Relaxed structures: TiTaNb2N4

In TiTaNb2N4, one Ta atom in 4 was replaced by Zr, Sb or Bi. All runs used one cell of 32 atoms, in which the atoms and the lattice relaxed.

TiTaNb2N4 (P3m1), relaxed in r2SCAN:
{"group": "P3m1", "cell": {"a": 2.957, "c": 10.944}, "sites": [["N", "1b", "1/3", "2/3", 0.2523], ["N", "1b", "1/3", "2/3", 0.5051], ["N", "1b", "1/3", "2/3", 0.7462], ["N", "1b", "1/3", "2/3", 0.9963], ["Nb", "1a", 0, 0, 0.3815], ["Nb", "1c", "2/3", "1/3", 0.1253], ["Ta", "1a", 0, 0, 0.8684], ["Ti", "1c", "2/3", "1/3", 0.6248]]}

Zr substituting for Ta in TiTaNb2N4 (P3m1), 1 in 4, relaxed in r2SCAN:
{"group": "P3m1", "cell": {"a": 5.945, "c": 10.921}, "sites": [["N", "1c", "2/3", "1/3", 0.2522], ["N", "1c", "2/3", "1/3", 0.5053], ["N", "1c", "2/3", "1/3", 0.7457], ["N", "1c", "2/3", "1/3", 0.9958], ["N", "3d", 0.1662, 0.3324, 0.2526], ["N", "3d", 0.1664, 0.3327, 0.5047], ["N", "3d", 0.1705, 0.3411, 0.7438], ["N", "3d", 0.1708, 0.3417, 0.9989], ["Nb", "1a", 0, 0, 0.3814], ["Nb", "1b", "1/3", "2/3", 0.1262], ["Nb", "3d", 0.3336, 0.1668, 0.1247], ["Nb", "3d", 0.5001, 0.0001, 0.3815], ["Ta", "3d", 0.0005, 0.5002, 0.8677], ["Ti", "1b", "1/3", "2/3", 0.6256], ["Ti", "3d", 0.3333, 0.1667, 0.6257], ["Zr", "1a", 0, 0, 0.8688]]}

Zr substituting for Ta in TiTaNb2N4 (P3m1), 1 in 4, relaxed in PBEsol:
{"group": "P3m1", "cell": {"a": 5.918, "c": 10.807}, "sites": [["N", "1c", "2/3", "1/3", 0.2521], ["N", "1c", "2/3", "1/3", 0.5048], ["N", "1c", "2/3", "1/3", 0.7458], ["N", "1c", "2/3", "1/3", 0.9964], ["N", "3d", 0.1661, 0.3321, 0.2526], ["N", "3d", 0.1663, 0.3327, 0.5043], ["N", "3d", 0.1704, 0.3409, 0.7438], ["N", "3d", 0.1708, 0.3415, 0.9994], ["Nb", "1a", 0, 0, 0.3812], ["Nb", "1b", "1/3", "2/3", 0.1267], ["Nb", "3d", 0.3335, 0.1667, 0.1248], ["Nb", "3d", 0.5001, 0.0002, 0.3813], ["Ta", "3d", 0.0007, 0.5003, 0.868], ["Ti", "1b", "1/3", "2/3", 0.6251], ["Ti", "3d", 0.3334, 0.1667, 0.6255], ["Zr", "1a", 0, 0, 0.8689]]}

Sb substituting for Ta in TiTaNb2N4 (P3m1), 1 in 4, relaxed in r2SCAN:
{"group": "P3m1", "cell": {"a": 5.951, "c": 11.03}, "sites": [["N", "1c", "2/3", "1/3", 0.2529], ["N", "1c", "2/3", "1/3", 0.5048], ["N", "1c", "2/3", "1/3", 0.7465], ["N", "1c", "2/3", "1/3", 0.9959], ["N", "3d", 0.1651, 0.3302, 0.2547], ["N", "3d", 0.1656, 0.3312, 0.5028], ["N", "3d", 0.1779, 0.3557, 0.0058], ["N", "3d", 0.1779, 0.3558, 0.738], ["Nb", "1a", 0, 0, 0.3809], ["Nb", "1b", "1/3", "2/3", 0.1326], ["Nb", "3d", 0.3341, 0.1671, 0.1266], ["Nb", "3d", 0.5003, 0.0006, 0.3813], ["Sb", "1a", 0, 0, 0.8644], ["Ta", "3d", 0.003, 0.5015, 0.869], ["Ti", "1b", "1/3", "2/3", 0.6194], ["Ti", "3d", 0.3315, 0.1658, 0.6227]]}

Sb substituting for Ta in TiTaNb2N4 (P3m1), 1 in 4, relaxed in PBEsol:
{"group": "P3m1", "cell": {"a": 5.928, "c": 10.91}, "sites": [["N", "1c", "2/3", "1/3", 0.2525], ["N", "1c", "2/3", "1/3", 0.5044], ["N", "1c", "2/3", "1/3", 0.7463], ["N", "1c", "2/3", "1/3", 0.9968], ["N", "3d", 0.1647, 0.3294, 0.2546], ["N", "3d", 0.1655, 0.331, 0.5025], ["N", "3d", 0.1779, 0.3557, 0.738], ["N", "3d", 0.178, 0.3561, 0.0063], ["Nb", "1a", 0, 0, 0.381], ["Nb", "1b", "1/3", "2/3", 0.1335], ["Nb", "3d", 0.334, 0.167, 0.1266], ["Nb", "3d", 0.5003, 0.0005, 0.381], ["Sb", "1a", 0, 0, 0.8647], ["Ta", "3d", 0.0027, 0.5014, 0.8692], ["Ti", "1b", "1/3", "2/3", 0.6185], ["Ti", "3d", 0.333, 0.1665, 0.6226]]}

Bi substituting for Ta in TiTaNb2N4 (P3m1), 1 in 4, relaxed in r2SCAN:
{"group": "P3m1", "cell": {"a": 5.979, "c": 11.032}, "sites": [["Bi", "1a", 0, 0, 0.8688], ["N", "1c", "2/3", "1/3", 0.2529], ["N", "1c", "2/3", "1/3", 0.5046], ["N", "1c", "2/3", "1/3", 0.7459], ["N", "1c", "2/3", "1/3", 0.9956], ["N", "3d", 0.1649, 0.3298, 0.255], ["N", "3d", 0.1653, 0.3307, 0.5023], ["N", "3d", 0.1803, 0.3607, 0.0072], ["N", "3d", 0.1806, 0.3613, 0.7361], ["Nb", "1a", 0, 0, 0.3808], ["Nb", "1b", "1/3", "2/3", 0.1336], ["Nb", "3d", 0.3351, 0.1675, 0.127], ["Nb", "3d", 0.5004, 0.0007, 0.3814], ["Ta", "3d", 0.0038, 0.5019, 0.868], ["Ti", "1b", "1/3", "2/3", 0.6188], ["Ti", "3d", 0.3311, 0.1656, 0.6226]]}

Bi substituting for Ta in TiTaNb2N4 (P3m1), 1 in 4, relaxed in PBEsol:
{"group": "P3m1", "cell": {"a": 5.954, "c": 10.915}, "sites": [["Bi", "1a", 0, 0, 0.8686], ["N", "1c", "2/3", "1/3", 0.2525], ["N", "1c", "2/3", "1/3", 0.5042], ["N", "1c", "2/3", "1/3", 0.7458], ["N", "1c", "2/3", "1/3", 0.9965], ["N", "3d", 0.1644, 0.3289, 0.2549], ["N", "3d", 0.1652, 0.3304, 0.502], ["N", "3d", 0.1805, 0.361, 0.7361], ["N", "3d", 0.1806, 0.3612, 0.0079], ["Nb", "1a", 0, 0, 0.381], ["Nb", "1b", "1/3", "2/3", 0.1348], ["Nb", "3d", 0.3349, 0.1674, 0.127], ["Nb", "3d", 0.5004, 0.0007, 0.381], ["Ta", "3d", 0.0035, 0.5017, 0.8683], ["Ti", "1b", "1/3", "2/3", 0.6176], ["Ti", "3d", 0.3329, 0.1665, 0.6225]]}
